K2LuAuI6 (Fm-3m)

K2LuAuI6 was modelled from K2YCuI6 (Fm-3m) by replacing Y by Lu, then replacing Cu by Au.

Method
Structure relaxed by PBEsol in the program VASP. Also run on that structure: PBE (GPAW). Relaxed separately: the machine-learned potential PET-OMat-S.

Computing times, on virtual CPUs of a shared server
Method | k-points | One run
PBEsol (VASP) | 4×4×4 | not given
PBE (GPAW) | 4×4×4 | 2.9 min on 2 CPUs
PET-OMat-S | n/a | under 1 s on 1 CPU
One run is the wall time to compute the 10-atom cell from scratch, at fixed geometry with those k-points, plus any analysis of its bands, orbitals and charges, which differs between methods.

A machine-learned potential finds that this structure, once disturbed, distorts and gains at least 108 meV per atom. Spin-orbit coupling is left out of the properties listed below, though the crystal holds I. The formation energy's elemental references include the I2 molecule.

Structure
The crystal is cubic (Fm-3m). Its primitive cell in POSCAR format:
K2LuAuI6
1.0
0 5.8572 5.8572
5.8572 0 5.8572
5.8572 5.8572 0
K Au Lu I
2 1 1 6
Direct
0.75 0.75 0.75
0.25 0.25 0.25
0 0 0
0.5 0.5 0.5
0.7501 0.2499 0.2499
0.2499 0.2499 0.7501
0.2499 0.7501 0.7501
0.2499 0.7501 0.2499
0.7501 0.2499 0.7501
0.7501 0.7501 0.2499

Lu has 6 I at 2.93 Å; Au has 6 I at 2.93 Å.

Properties
Property | Method and value
Band gap (eV) | PBEsol gives 0.70, PBE gives 0.81
Formation energy (eV/atom) | PBEsol gives −1.191, PET-OMat-S gives −1.153
Volume per atom (Å³) | PBEsol gives 40.19, PET-OMat-S gives 42.93
Harmonic-mean electron mass (m_e) | PBEsol gives 0.168
Harmonic-mean hole mass (m_e) | PBEsol gives 0.41

In PBEsol the gap is indirect; the valence edge is mainly I p and Au d.

Stability
At 0 K, PET-OMat-S finds it unstable against strain.